Relaxed structures: Ag7Cu

Films of Ag7Cu with (110) faces were cut to different thicknesses. Each has the bulk's composition, and bare surfaces. Indices refer to the conventional cell of the ordered crystal (P4/mmm). On the cubic axes of the simpler crystal in which Cu and Ag aren't told apart, (110) is of the type {100}. The in-plane lattice was held at the bulk's, and all atoms relaxed.

Ag7Cu (P4/mmm), relaxed in PBEsol:
{"group": "P4/mmm", "cell": {"a": 2.838, "c": 15.891}, "sites": [["Ag", "1b", 0, 0, 0.5], ["Ag", "2g", 0, 0, 0.2405], ["Ag", "2h", 0.5, 0.5, 0.1104], ["Ag", "2h", 0.5, 0.5, 0.3703], ["Cu", "1a", 0, 0, 0]]}

The (110) surface of Ag7Cu (P4/mmm), 4.0 Å film, relaxed in r2SCAN:
16
Lattice="16.0546 0 0 0 4.0627 0 0 0 15.0216" pbc="T T F"
Ag 1.797 0 6.458
Ag 5.932 0 6.529
Ag 10.122 0 6.529
Ag 14.257 0 6.458
Ag 3.853 2.031 6.524
Ag 8.027 2.031 6.535
Ag 12.201 2.031 6.524
Cu 0 2.031 6.711
Cu 0 0 8.311
Ag 3.853 0 8.497
Ag 8.027 0 8.487
Ag 12.201 0 8.497
Ag 5.932 2.031 8.492
Ag 10.122 2.031 8.492
Ag 1.797 2.031 8.563
Ag 14.257 2.031 8.563

The (110) surface of Ag7Cu (P4/mmm), 4.0 Å film, relaxed in PBEsol:
16
Lattice="15.8818 0 0 0 4.0155 0 0 0 15.0216" pbc="T T F"
Ag 1.792 0 6.479
Ag 5.877 0 6.537
Ag 10.005 0 6.537
Ag 14.09 0 6.479
Ag 3.825 2.008 6.533
Ag 7.941 2.008 6.541
Ag 12.057 2.008 6.533
Cu 0 2.008 6.703
Cu 0 0 8.319
Ag 3.825 0 8.488
Ag 7.941 0 8.48
Ag 12.057 0 8.488
Ag 1.792 2.008 8.542
Ag 5.877 2.008 8.485
Ag 10.005 2.008 8.485
Ag 14.09 2.008 8.542

The (110) surface of Ag7Cu (P4/mmm), 6.1 Å film, relaxed in r2SCAN:
24
Lattice="16.0546 0 0 0 4.0627 0 0 0 17.0431" pbc="T T F"
Ag 1.751 0 6.523
Ag 5.964 0 6.502
Ag 10.09 0 6.502
Ag 14.304 0 6.523
Ag 3.9 2.031 6.481
Ag 8.027 2.031 6.497
Ag 12.155 2.031 6.481
Cu 0 2.031 6.837
Cu 0 0 8.522
Ag 3.919 0 8.522
Ag 8.027 0 8.522
Ag 12.136 0 8.522
Ag 1.938 2.031 8.522
Ag 5.959 2.031 8.522
Ag 10.096 2.031 8.522
Ag 14.117 2.031 8.522
Cu 0 2.031 10.206
Ag 1.751 0 10.52
Ag 5.964 0 10.541
Ag 10.09 0 10.541
Ag 14.304 0 10.52
Ag 8.027 2.031 10.546
Ag 3.9 2.031 10.562
Ag 12.155 2.031 10.562

The (110) surface of Ag7Cu (P4/mmm), 6.1 Å film, relaxed in PBEsol:
24
Lattice="15.8818 0 0 0 4.0155 0 0 0 17.0431" pbc="T T F"
Ag 1.754 0 6.544
Ag 5.902 0 6.526
Ag 9.98 0 6.526
Ag 14.128 0 6.544
Ag 3.86 2.008 6.508
Ag 7.941 2.008 6.522
Ag 12.022 2.008 6.508
Cu 0 2.008 6.805
Cu 0 0 8.522
Ag 3.875 0 8.522
Ag 7.941 0 8.522
Ag 12.007 0 8.522
Ag 1.9 2.008 8.522
Ag 5.898 2.008 8.522
Ag 9.984 2.008 8.522
Ag 13.982 2.008 8.522
Cu 0 2.008 10.238
Ag 1.754 0 10.499
Ag 5.902 0 10.517
Ag 9.98 0 10.517
Ag 14.128 0 10.499
Ag 3.86 2.008 10.535
Ag 7.941 2.008 10.521
Ag 12.022 2.008 10.535

The (110) surface of Ag7Cu (P4/mmm), 8.1 Å film, relaxed in r2SCAN:
32
Lattice="16.0546 0 0 0 4.0627 0 0 0 19.0647" pbc="T T F"
Ag 5.965 0 6.479
Ag 10.089 0 6.479
Ag 3.867 2.031 6.491
Ag 8.027 2.031 6.487
Ag 12.187 2.031 6.491
Ag 1.731 0 6.563
Ag 14.323 0 6.563
Cu 0 2.031 6.84
Ag 3.932 0 8.485
Ag 8.027 0 8.496
Ag 12.123 0 8.485
Ag 5.969 2.031 8.491
Ag 10.086 2.031 8.491
Cu 0 0 8.586
Ag 1.887 2.031 8.556
Ag 14.167 2.031 8.556
Ag 1.887 0 10.509
Ag 14.167 0 10.509
Cu 0 2.031 10.478
Ag 5.969 0 10.573
Ag 10.086 0 10.573
Ag 3.932 2.031 10.58
Ag 8.027 2.031 10.569
Ag 12.123 2.031 10.58
Cu 0 0 12.225
Ag 1.731 2.031 12.502
Ag 14.323 2.031 12.502
Ag 3.867 0 12.573
Ag 8.027 0 12.578
Ag 12.187 0 12.573
Ag 5.965 2.031 12.585
Ag 10.089 2.031 12.585

The (110) surface of Ag7Cu (P4/mmm), 8.1 Å film, relaxed in PBEsol:
32
Lattice="15.8818 0 0 0 4.0155 0 0 0 19.0647" pbc="T T F"
Ag 5.9 0 6.515
Ag 9.982 0 6.515
Ag 3.831 2.008 6.524
Ag 7.941 2.008 6.521
Ag 12.05 2.008 6.524
Ag 1.732 0 6.583
Ag 14.15 0 6.583
Cu 0 2.008 6.826
Ag 3.887 0 8.499
Ag 7.941 0 8.508
Ag 11.995 0 8.499
Ag 5.905 2.008 8.506
Ag 9.977 2.008 8.506
Cu 0 0 8.584
Ag 1.862 2.008 8.559
Ag 14.02 2.008 8.559
Ag 1.862 0 10.505
Ag 14.02 0 10.505
Cu 0 2.008 10.48
Ag 5.905 0 10.559
Ag 9.977 0 10.559
Ag 3.887 2.008 10.566
Ag 7.941 2.008 10.557
Ag 11.995 2.008 10.566
Cu 0 0 12.239
Ag 3.831 0 12.541
Ag 7.941 0 12.544
Ag 12.05 0 12.541
Ag 1.732 2.008 12.482
Ag 5.9 2.008 12.55
Ag 9.982 2.008 12.55
Ag 14.15 2.008 12.482

The (110) surface of Ag7Cu (P4/mmm), 10.1 Å film, relaxed in r2SCAN:
40
Lattice="16.0546 0 0 0 4.0627 0 0 0 21.0863" pbc="T T F"
Ag 5.944 0 6.472
Ag 10.111 0 6.472
Ag 3.853 2.031 6.506
Ag 8.027 2.031 6.462
Ag 12.201 2.031 6.506
Ag 1.74 0 6.577
Ag 14.315 0 6.577
Cu 0 2.031 6.832
Ag 3.916 0 8.496
Ag 8.027 0 8.466
Ag 12.138 0 8.496
Ag 5.974 2.031 8.468
Ag 10.081 2.031 8.468
Cu 0 0 8.585
Ag 1.867 2.031 8.585
Ag 14.188 2.031 8.585
Ag 1.821 0 10.543
Ag 5.989 0 10.543
Ag 10.065 0 10.543
Ag 14.233 0 10.543
Cu 0 2.031 10.543
Ag 3.955 2.031 10.543
Ag 8.027 2.031 10.543
Ag 12.099 2.031 10.543
Cu 0 0 12.501
Ag 1.867 2.031 12.501
Ag 14.188 2.031 12.501
Ag 3.916 0 12.59
Ag 8.027 0 12.62
Ag 12.138 0 12.59
Ag 5.974 2.031 12.618
Ag 10.081 2.031 12.618
Cu 0 2.031 14.254
Ag 1.74 0 14.509
Ag 14.315 0 14.509
Ag 5.944 0 14.615
Ag 10.111 0 14.615
Ag 3.853 2.031 14.58
Ag 8.027 2.031 14.624
Ag 12.201 2.031 14.58

The (110) surface of Ag7Cu (P4/mmm), 10.1 Å film, relaxed in PBEsol:
40
Lattice="15.8818 0 0 0 4.0155 0 0 0 21.0863" pbc="T T F"
Ag 5.887 0 6.52
Ag 9.995 0 6.52
Ag 7.941 2.008 6.511
Ag 1.741 0 6.615
Ag 14.14 0 6.615
Ag 3.823 2.008 6.551
Ag 12.059 2.008 6.551
Cu 0 2.008 6.847
Ag 3.879 0 8.52
Ag 7.941 0 8.493
Ag 12.002 0 8.52
Ag 5.912 2.008 8.496
Ag 9.97 2.008 8.496
Cu 0 0 8.601
Ag 1.851 2.008 8.599
Ag 14.031 2.008 8.599
Ag 1.815 0 10.543
Ag 5.927 0 10.543
Ag 9.955 0 10.543
Ag 14.067 0 10.543
Cu 0 2.008 10.543
Ag 3.914 2.008 10.543
Ag 7.941 2.008 10.543
Ag 11.967 2.008 10.543
Cu 0 0 12.485
Ag 1.851 2.008 12.487
Ag 14.031 2.008 12.487
Ag 3.879 0 12.566
Ag 7.941 0 12.593
Ag 12.002 0 12.566
Ag 5.912 2.008 12.59
Ag 9.97 2.008 12.59
Cu 0 2.008 14.24
Ag 1.741 0 14.471
Ag 14.14 0 14.471
Ag 3.823 2.008 14.535
Ag 12.059 2.008 14.535
Ag 5.887 0 14.566
Ag 9.995 0 14.566
Ag 7.941 2.008 14.576
